Relaxed structures: InGa2AlO6

In InGa2AlO6, a fraction x of the Al atoms was replaced by Sc. Every composition used one cell of 20 atoms with 2 of these sites, and the atoms and the lattice relaxed.

InGa2AlO6 (Cm), relaxed in PBEsol:
{"group": "Cm", "cell": {"a": 12.319, "b": 3.073, "c": 5.985, "beta": 104.34}, "sites": [["Al", "2a", 0.3385, 0, 0.6791], ["Ga", "2a", 0.162, 0.5, 0.3226], ["Ga", "2a", 0.404, 0.5, 0.1978], ["In", "2a", 0.0942, 0, 0.8026], ["O", "2a", 0.1759, 0, 0.1355], ["O", "2a", 0.1813, 0, 0.5556], ["O", "2a", 0.3305, 0.5, 0.4441], ["O", "2a", 0.3307, 0.5, 0.8805], ["O", "2a", 0.4878, 0, 0.7345], ["O", "2a", 0.495, 0, 0.2476]]}

InGa2ScO6 (Cm), relaxed in PBEsol:
{"group": "Cm", "cell": {"a": 12.138, "b": 3.135, "c": 6.344, "beta": 105.91}, "sites": [["Ga", "2a", 0.1507, 0.5, 0.3189], ["Ga", "2a", 0.3938, 0.5, 0.1916], ["In", "2a", 0.128, 0, 0.8219], ["O", "2a", 0.0143, 0.5, 0.7651], ["O", "2a", 0.1659, 0, 0.5278], ["O", "2a", 0.174, 0, 0.1508], ["O", "2a", 0.3104, 0.5, 0.8869], ["O", "2a", 0.3332, 0.5, 0.4387], ["O", "2a", 0.4811, 0, 0.229], ["Sc", "2a", 0.349, 0, 0.6691]]}
